Relaxed structures: LuFeO3

A uniaxial stress strained LuFeO3 along [0001]. Positive strain is tensile. Indices refer to the conventional cell of the ordered crystal (P63cm). The atoms and the rest of the lattice relaxed, so that the only stress is the imposed one.

LuFeO3 (P63cm), spin-polarized, relaxed in PBE (VASP):
{"group": "P6_3cm", "cell": {"a": 6.048, "c": 11.394}, "sites": [["Fe", "6c", 0, 0.3337, 0.9988], ["Lu", "2a", 0, 0, 0.2221], ["Lu", "4b", "1/3", "2/3", 0.2689], ["O", "2a", 0, 0, 0.0244], ["O", "4b", "1/3", "2/3", 0.4757], ["O", "6c", 0, 0.3045, 0.8321], ["O", "6c", 0, 0.3618, 0.1639]]}

LuFeO3 (P63cm), -0.8% uniaxial strain along [0001], spin-polarized, relaxed in PBE (VASP):
{"group": "P6_3cm", "cell": {"a": 6.065, "c": 11.303}, "sites": [["Fe", "6c", 0, 0.3337, 0.9987], ["Lu", "2a", 0, 0, 0.2225], ["Lu", "4b", "1/3", "2/3", 0.2687], ["O", "2a", 0, 0, 0.0239], ["O", "4b", "1/3", "2/3", 0.4761], ["O", "6c", 0, 0.305, 0.8317], ["O", "6c", 0, 0.3614, 0.1643]]}

LuFeO3 (P63cm), -1.6% uniaxial strain along [0001], spin-polarized, relaxed in PBE (VASP):
{"group": "P6_3cm", "cell": {"a": 6.083, "c": 11.212}, "sites": [["Fe", "6c", 0, 0.3337, 0.9986], ["Lu", "2a", 0, 0, 0.2229], ["Lu", "4b", "1/3", "2/3", 0.2684], ["O", "2a", 0, 0, 0.0234], ["O", "4b", "1/3", "2/3", 0.4765], ["O", "6c", 0, 0.3056, 0.8313], ["O", "6c", 0, 0.3608, 0.1648]]}

LuFeO3 (P63cm), -2.4% uniaxial strain along [0001], spin-polarized, relaxed in PBE (VASP):
{"group": "P6_3cm", "cell": {"a": 6.102, "c": 11.121}, "sites": [["Fe", "6c", 0, 0.3337, 0.9986], ["Lu", "2a", 0, 0, 0.2234], ["Lu", "4b", "1/3", "2/3", 0.268], ["O", "2a", 0, 0, 0.0228], ["O", "4b", "1/3", "2/3", 0.4769], ["O", "6c", 0, 0.3063, 0.8307], ["O", "6c", 0, 0.3602, 0.1653]]}

LuFeO3 (P63cm), -2.4% uniaxial strain along [0001], other dimensions held, spin-polarized, relaxed in PBE (VASP):
{"group": "P6_3cm", "cell": {"a": 6.048, "c": 11.121}, "sites": [["Fe", "6c", 0, 0.3337, 0.9986], ["Lu", "2a", 0, 0, 0.2226], ["Lu", "4b", "1/3", "2/3", 0.2683], ["O", "2a", 0, 0, 0.0227], ["O", "4b", "1/3", "2/3", 0.4771], ["O", "6c", 0, 0.305, 0.8312], ["O", "6c", 0, 0.3613, 0.165]]}
